Relaxed structures: Si3CGe2

Films of Si3CGe2 with (11-20) faces were cut to different thicknesses. Each has the bulk's composition, and bare surfaces. Indices refer to the conventional cell of the ordered crystal (P3m1). The in-plane lattice was held at the bulk's, and all atoms relaxed.

The (11-20) surface of Si3CGe2 (P3m1), 5.4 Å film, relaxed in PBEsol (GPAW):
18
Lattice="9.117 0 0 0 6.3064 0 0 0 16.6293" pbc="T T F"
Ge 0.994 5.386 5.942
Ge 6.624 3.439 6.011
Si 5.765 1.263 6.769
C 4 0.832 6.926
Si 8.925 3.475 6.967
Si 3.16 5.449 7.062
Ge 0.902 1.773 8.315
Si 3.322 1.981 8.315
Si 5.721 3.835 8.315
C 3.819 4.021 8.315
Si 0.191 5.716 8.315
Ge 6.886 6.05 8.315
Si 3.16 5.449 9.568
C 4 0.832 9.703
Si 8.925 3.475 9.662
Si 5.765 1.263 9.86
Ge 6.624 3.439 10.619
Ge 0.994 5.386 10.687
